Relaxed structures: TaNbS4

One point defect at a time was put into TaNbS4: Nb-on-Ta antisite; C interstitial. The perfect cell has 24 atoms. Its lattice was held, and the atoms relaxed.

TaNbS4 (P-6m2), relaxed in rVV10:
{"group": "P-6m2", "cell": {"a": 3.368, "c": 12.09}, "sites": [["Nb", "1a", 0, 0, 0], ["S", "2h", "1/3", "2/3", 0.1305], ["S", "2i", "2/3", "1/3", 0.3698], ["Ta", "1b", 0, 0, 0.5]]}

A neutral Nb-on-Ta antisite in TaNbS4 (P-6m2), 24-atom cell, relaxed in rVV10 (doubtful: the cells may differ in a second way, such as a distortion that only some of them made, so their differences needn't come from the stated change):
{"group": "P-6m2", "cell": {"a": 6.736, "c": 12.09}, "sites": [["Nb", "1e", "2/3", "1/3", 0], ["Nb", "1f", "2/3", "1/3", 0.5], ["Nb", "3j", 0.1709, 0.3418, 0], ["S", "2g", 0, 0, 0.3733], ["S", "2h", "1/3", "2/3", 0.1334], ["S", "6n", 0.3315, 0.1658, 0.1294], ["S", "6n", 0.5005, 0.001, 0.3687], ["Ta", "3k", 0.172, 0.344, 0.5]]}

A neutral C interstitial in TaNbS4 (P-6m2), 24-atom cell, relaxed in rVV10:
{"group": "P3m1", "cell": {"a": 6.736, "c": 12.09}, "sites": [["C", "1a", 0, 0, 0.848], ["Nb", "1a", 0, 0, 0.0216], ["Nb", "3d", 0.5026, 0.0053, 0.9959], ["S", "1b", "1/3", "2/3", 0.3646], ["S", "1b", "1/3", "2/3", 0.6243], ["S", "1c", "2/3", "1/3", 0.127], ["S", "1c", "2/3", "1/3", 0.8662], ["S", "3d", 0.1566, 0.3131, 0.8598], ["S", "3d", 0.1728, 0.3455, 0.1333], ["S", "3d", 0.3334, 0.1667, 0.3634], ["S", "3d", 0.3349, 0.1674, 0.623], ["Ta", "1a", 0, 0, 0.4931], ["Ta", "3d", 0, 0.5, 0.493]]}
